Relaxed structures: HfNbO4

Biaxial strain was applied to HfNbO4 in the (0001) plane. Positive strain is tensile. Indices refer to the conventional cell of the ordered crystal (R-3m). On the cubic axes of the simpler crystal in which Nb and Hf aren't told apart, (0001) is of the type {111}. The atoms and the rest of the lattice relaxed, so that the only stress is the imposed one.

HfNbO4 (R-3m), -1% biaxial strain in the (0001) plane, relaxed in PBEsol (Quantum ESPRESSO):
{"group": "R-3m", "cell": {"a": 3.479, "c": 17.619}, "sites": [["Hf", "3a", 0, 0, 0], ["Nb", "3b", 0, 0, 0.5], ["O", "6c", 0, 0, 0.1251], ["O", "6c", 0, 0, 0.3767]]}

HfNbO4 (R-3m), -2% biaxial strain in the (0001) plane, relaxed in PBEsol (Quantum ESPRESSO):
{"group": "R-3m", "cell": {"a": 3.444, "c": 17.847}, "sites": [["Hf", "3a", 0, 0, 0], ["Nb", "3b", 0, 0, 0.5], ["O", "6c", 0, 0, 0.1244], ["O", "6c", 0, 0, 0.3773]]}

HfNbO4 (R-3m), -3% biaxial strain in the (0001) plane, relaxed in PBEsol (Quantum ESPRESSO):
{"group": "R-3m", "cell": {"a": 3.408, "c": 18.077}, "sites": [["Hf", "3a", 0, 0, 0], ["Nb", "3b", 0, 0, 0.5], ["O", "6c", 0, 0, 0.1238], ["O", "6c", 0, 0, 0.3778]]}

HfNbO4 (R-3m), -3% biaxial strain in the (0001) plane, other dimensions held, relaxed in PBEsol (Quantum ESPRESSO):
{"group": "R-3m", "cell": {"a": 3.408, "c": 17.383}, "sites": [["Hf", "3a", 0, 0, 0], ["Nb", "3b", 0, 0, 0.5], ["O", "6c", 0, 0, 0.1246], ["O", "6c", 0, 0, 0.3771]]}
